Relaxed structures: TaNbC2

In TaNbC2, every Nb atom was replaced by Mo or Hf. Each began in the structure of TaNbC2, and the atoms and the lattice relaxed within its symmetry.

TaNbC2 (P-3m1), relaxed in PBE (GPAW):
{"group": "P-3m1", "cell": {"a": 3.135, "c": 5.555}, "sites": [["C", "2d", "1/3", "2/3", 0.2537], ["Nb", "1a", 0, 0, 0], ["Ta", "1b", 0, 0, 0.5]]}

TaNbC2 (P-3m1), relaxed in LDA (VASP):
{"group": "P-3m1", "cell": {"a": 3.105, "c": 5.515}, "sites": [["C", "2d", "1/3", "2/3", 0.256], ["Nb", "1a", 0, 0, 0], ["Ta", "1b", 0, 0, 0.5]]}

TaNbC2 (P-3m1), relaxed in revTPSS (VASP):
{"group": "P-3m1", "cell": {"a": 3.118, "c": 5.553}, "sites": [["C", "2d", "1/3", "2/3", 0.2546], ["Nb", "1a", 0, 0, 0], ["Ta", "1b", 0, 0, 0.5]]}

TaMoC2 (P-3m1), relaxed in PBE (GPAW):
{"group": "P-3m1", "cell": {"a": 3.006, "c": 5.691}, "sites": [["C", "2d", "1/3", "2/3", 0.2436], ["Mo", "1a", 0, 0, 0], ["Ta", "1b", 0, 0, 0.5]]}

TaMoC2 (P-3m1), relaxed in LDA (VASP):
{"group": "P-3m1", "cell": {"a": 2.963, "c": 5.651}, "sites": [["C", "2d", "1/3", "2/3", 0.2431], ["Mo", "1a", 0, 0, 0], ["Ta", "1b", 0, 0, 0.5]]}

TaMoC2 (P-3m1), relaxed in revTPSS (VASP):
{"group": "P-3m1", "cell": {"a": 2.982, "c": 5.708}, "sites": [["C", "2d", "1/3", "2/3", 0.2444], ["Mo", "1a", 0, 0, 0], ["Ta", "1b", 0, 0, 0.5]]}

TaHfC2 (P-3m1), relaxed in PBE (GPAW):
{"group": "P-3m1", "cell": {"a": 3.205, "c": 5.635}, "sites": [["C", "2d", "1/3", "2/3", 0.2617], ["Hf", "1a", 0, 0, 0], ["Ta", "1b", 0, 0, 0.5]]}

TaHfC2 (P-3m1), relaxed in LDA (VASP):
{"group": "P-3m1", "cell": {"a": 3.158, "c": 5.557}, "sites": [["C", "2d", "1/3", "2/3", 0.2608], ["Hf", "1a", 0, 0, 0], ["Ta", "1b", 0, 0, 0.5]]}

TaHfC2 (P-3m1), relaxed in revTPSS (VASP):
{"group": "P-3m1", "cell": {"a": 3.181, "c": 5.607}, "sites": [["C", "2d", "1/3", "2/3", 0.2605], ["Hf", "1a", 0, 0, 0], ["Ta", "1b", 0, 0, 0.5]]}

TaMoC2 (P-3m1), held on the lattice of TaNbC2, relaxed in PBE (GPAW):
{"group": "P-3m1", "cell": {"a": 3.135, "c": 5.555}, "sites": [["C", "2d", "1/3", "2/3", 0.2458], ["Mo", "1a", 0, 0, 0], ["Ta", "1b", 0, 0, 0.5]]}

TaMoC2 (P-3m1), held on the lattice of TaNbC2, relaxed in LDA (VASP):
{"group": "P-3m1", "cell": {"a": 3.105, "c": 5.517}, "sites": [["C", "2d", "1/3", "2/3", 0.2451], ["Mo", "1a", 0, 0, 0], ["Ta", "1b", 0, 0, 0.5]]}

TaMoC2 (P-3m1), held on the lattice of TaNbC2, relaxed in revTPSS (VASP):
{"group": "P-3m1", "cell": {"a": 3.118, "c": 5.553}, "sites": [["C", "2d", "1/3", "2/3", 0.2464], ["Mo", "1a", 0, 0, 0], ["Ta", "1b", 0, 0, 0.5]]}
